Relaxed structures: Mg9GaSn2

In Mg9GaSn2, one Sn atom in 8 was replaced by Al, Zn or In. All runs used one cell of 48 atoms, in which the atoms and the lattice relaxed.

Mg9GaSn2 (P4/mmm), relaxed in r2SCAN:
{"group": "P4/mmm", "cell": {"a": 4.407, "c": 13.244}, "sites": [["Ga", "1c", 0.5, 0.5, 0], ["Mg", "1a", 0, 0, 0], ["Mg", "2e", 0, 0.5, 0.5], ["Mg", "2g", 0, 0, 0.3296], ["Mg", "4i", 0, 0.5, 0.158], ["Sn", "2h", 0.5, 0.5, 0.3298]]}

Mg9GaSn2 (P4/mmm), relaxed in PBEsol:
{"group": "P4/mmm", "cell": {"a": 4.402, "c": 13.229}, "sites": [["Ga", "1c", 0.5, 0.5, 0], ["Mg", "1a", 0, 0, 0], ["Mg", "2e", 0, 0.5, 0.5], ["Mg", "2g", 0, 0, 0.3298], ["Mg", "4i", 0, 0.5, 0.1584], ["Sn", "2h", 0.5, 0.5, 0.3298]]}

Mg9GaSn2 (P4/mmm), relaxed in r2SCAN+D3(BJ)-ATM:
{"group": "P4/mmm", "cell": {"a": 4.381, "c": 13.162}, "sites": [["Ga", "1c", 0.5, 0.5, 0], ["Mg", "1a", 0, 0, 0], ["Mg", "2e", 0, 0.5, 0.5], ["Mg", "2g", 0, 0, 0.3296], ["Mg", "4i", 0, 0.5, 0.1581], ["Sn", "2h", 0.5, 0.5, 0.3298]]}

Al substituting for Sn in Mg9GaSn2 (P4/mmm), 1 in 8, relaxed in r2SCAN:
{"group": "I4mm", "cell": {"a": 8.793, "c": 26.491}, "sites": [["Al", "2a", 0, 0, 0.4151], ["Ga", "2a", 0, 0, 0.2497], ["Ga", "2a", 0, 0, 0.7502], ["Ga", "4b", 0, 0.5, 0.2505], ["Mg", "8c", 0.2465, 0.2465, 0.4149], ["Mg", "8c", 0.2483, 0.2483, 0.2503], ["Mg", "8c", 0.2496, 0.2496, 0.5849], ["Mg", "8d", 0, 0.2461, 0.3305], ["Mg", "8d", 0, 0.2462, 0.4988], ["Mg", "8d", 0, 0.25, 0.1704], ["Mg", "8d", 0, 0.2501, 0.6714], ["Mg", "8d", 0, 0.2504, 0.9997], ["Mg", "8d", 0, 0.2506, 0.8292], ["Sn", "2a", 0, 0, 0.0848], ["Sn", "2a", 0, 0, 0.5856], ["Sn", "2a", 0, 0, 0.9149], ["Sn", "4b", 0, 0.5, 0.0843], ["Sn", "4b", 0, 0.5, 0.415]]}

Al substituting for Sn in Mg9GaSn2 (P4/mmm), 1 in 8, relaxed in PBEsol:
{"group": "I4mm", "cell": {"a": 8.779, "c": 26.476}, "sites": [["Al", "2a", 0, 0, 0.4152], ["Ga", "2a", 0, 0, 0.2497], ["Ga", "2a", 0, 0, 0.7502], ["Ga", "4b", 0, 0.5, 0.2505], ["Mg", "8c", 0.2466, 0.2466, 0.4149], ["Mg", "8c", 0.2484, 0.2484, 0.2502], ["Mg", "8c", 0.2497, 0.2497, 0.5848], ["Mg", "8d", 0, 0.2463, 0.3306], ["Mg", "8d", 0, 0.2464, 0.4989], ["Mg", "8d", 0, 0.25, 0.1704], ["Mg", "8d", 0, 0.2502, 0.6711], ["Mg", "8d", 0, 0.2504, 0.9997], ["Mg", "8d", 0, 0.2507, 0.8294], ["Sn", "2a", 0, 0, 0.0848], ["Sn", "2a", 0, 0, 0.5856], ["Sn", "2a", 0, 0, 0.9149], ["Sn", "4b", 0, 0.5, 0.0843], ["Sn", "4b", 0, 0.5, 0.4151]]}

Zn substituting for Sn in Mg9GaSn2 (P4/mmm), 1 in 8, relaxed in r2SCAN:
{"group": "I4mm", "cell": {"a": 8.786, "c": 26.473}, "sites": [["Ga", "2a", 0, 0, 0.2496], ["Ga", "2a", 0, 0, 0.7505], ["Ga", "4b", 0, 0.5, 0.2506], ["Mg", "8c", 0.245, 0.245, 0.4149], ["Mg", "8c", 0.2482, 0.2482, 0.2503], ["Mg", "8c", 0.2498, 0.2498, 0.5849], ["Mg", "8d", 0, 0.2457, 0.3305], ["Mg", "8d", 0, 0.2458, 0.4988], ["Mg", "8d", 0, 0.25, 0.1704], ["Mg", "8d", 0, 0.2504, 0.6712], ["Mg", "8d", 0, 0.2504, 0.9994], ["Mg", "8d", 0, 0.2508, 0.8296], ["Sn", "2a", 0, 0, 0.0847], ["Sn", "2a", 0, 0, 0.5855], ["Sn", "2a", 0, 0, 0.9148], ["Sn", "4b", 0, 0.5, 0.084], ["Sn", "4b", 0, 0.5, 0.4151], ["Zn", "2a", 0, 0, 0.4155]]}

Zn substituting for Sn in Mg9GaSn2 (P4/mmm), 1 in 8, relaxed in PBEsol:
{"group": "I4mm", "cell": {"a": 8.774, "c": 26.449}, "sites": [["Ga", "2a", 0, 0, 0.2496], ["Ga", "2a", 0, 0, 0.7506], ["Ga", "4b", 0, 0.5, 0.2506], ["Mg", "8c", 0.2447, 0.2447, 0.4149], ["Mg", "8c", 0.2483, 0.2483, 0.2504], ["Mg", "8c", 0.2497, 0.2497, 0.5848], ["Mg", "8d", 0, 0.2456, 0.3307], ["Mg", "8d", 0, 0.2459, 0.4988], ["Mg", "8d", 0, 0.25, 0.1703], ["Mg", "8d", 0, 0.2505, 0.9993], ["Mg", "8d", 0, 0.2505, 0.671], ["Mg", "8d", 0, 0.2509, 0.8298], ["Sn", "2a", 0, 0, 0.0847], ["Sn", "2a", 0, 0, 0.5856], ["Sn", "2a", 0, 0, 0.9148], ["Sn", "4b", 0, 0.5, 0.084], ["Sn", "4b", 0, 0.5, 0.415], ["Zn", "2a", 0, 0, 0.4155]]}

In substituting for Sn in Mg9GaSn2 (P4/mmm), 1 in 8, relaxed in r2SCAN:
{"group": "I4mm", "cell": {"a": 8.811, "c": 26.537}, "sites": [["Ga", "2a", 0, 0, 0.2498], ["Ga", "2a", 0, 0, 0.7499], ["Ga", "4b", 0, 0.5, 0.2501], ["In", "2a", 0, 0, 0.4149], ["Mg", "8c", 0.2492, 0.2492, 0.2499], ["Mg", "8c", 0.2498, 0.2498, 0.4148], ["Mg", "8c", 0.2499, 0.2499, 0.0853], ["Mg", "8d", 0, 0.2492, 0.4999], ["Mg", "8d", 0, 0.2493, 0.3293], ["Mg", "8d", 0, 0.2499, 0.0001], ["Mg", "8d", 0, 0.2499, 0.1707], ["Mg", "8d", 0, 0.25, 0.8288], ["Mg", "8d", 0, 0.2501, 0.6712], ["Sn", "2a", 0, 0, 0.085], ["Sn", "2a", 0, 0, 0.5854], ["Sn", "2a", 0, 0, 0.915], ["Sn", "4b", 0, 0.5, 0.0848], ["Sn", "4b", 0, 0.5, 0.4151]]}

In substituting for Sn in Mg9GaSn2 (P4/mmm), 1 in 8, relaxed in PBEsol:
{"group": "I4mm", "cell": {"a": 8.796, "c": 26.516}, "sites": [["Ga", "2a", 0, 0, 0.2498], ["Ga", "2a", 0, 0, 0.75], ["Ga", "4b", 0, 0.5, 0.25], ["In", "2a", 0, 0, 0.415], ["Mg", "8c", 0.2492, 0.2492, 0.2499], ["Mg", "8c", 0.2497, 0.2497, 0.4149], ["Mg", "8c", 0.2499, 0.2499, 0.0852], ["Mg", "8d", 0, 0.2492, 0.3294], ["Mg", "8d", 0, 0.2493, 0.5], ["Mg", "8d", 0, 0.2498, 0.1706], ["Mg", "8d", 0, 0.2499, 0.0001], ["Mg", "8d", 0, 0.2501, 0.829], ["Mg", "8d", 0, 0.2502, 0.6709], ["Sn", "2a", 0, 0, 0.085], ["Sn", "2a", 0, 0, 0.5855], ["Sn", "2a", 0, 0, 0.915], ["Sn", "4b", 0, 0.5, 0.0848], ["Sn", "4b", 0, 0.5, 0.4151]]}

In substituting for Sn in Mg9GaSn2 (P4/mmm), 1 in 8, relaxed in r2SCAN+D3(BJ)-ATM:
{"group": "I4mm", "cell": {"a": 8.759, "c": 26.367}, "sites": [["Ga", "2a", 0, 0, 0.2498], ["Ga", "2a", 0, 0, 0.7499], ["Ga", "4b", 0, 0.5, 0.2501], ["In", "2a", 0, 0, 0.415], ["Mg", "8c", 0.2492, 0.2492, 0.2499], ["Mg", "8c", 0.2497, 0.2497, 0.4148], ["Mg", "8c", 0.2499, 0.2499, 0.0853], ["Mg", "8d", 0, 0.2491, 0.3293], ["Mg", "8d", 0, 0.2492, 0.4999], ["Mg", "8d", 0, 0.2499, 0.0001], ["Mg", "8d", 0, 0.2499, 0.1707], ["Mg", "8d", 0, 0.25, 0.8289], ["Mg", "8d", 0, 0.2501, 0.6712], ["Sn", "2a", 0, 0, 0.085], ["Sn", "2a", 0, 0, 0.5854], ["Sn", "2a", 0, 0, 0.915], ["Sn", "4b", 0, 0.5, 0.0848], ["Sn", "4b", 0, 0.5, 0.4151]]}
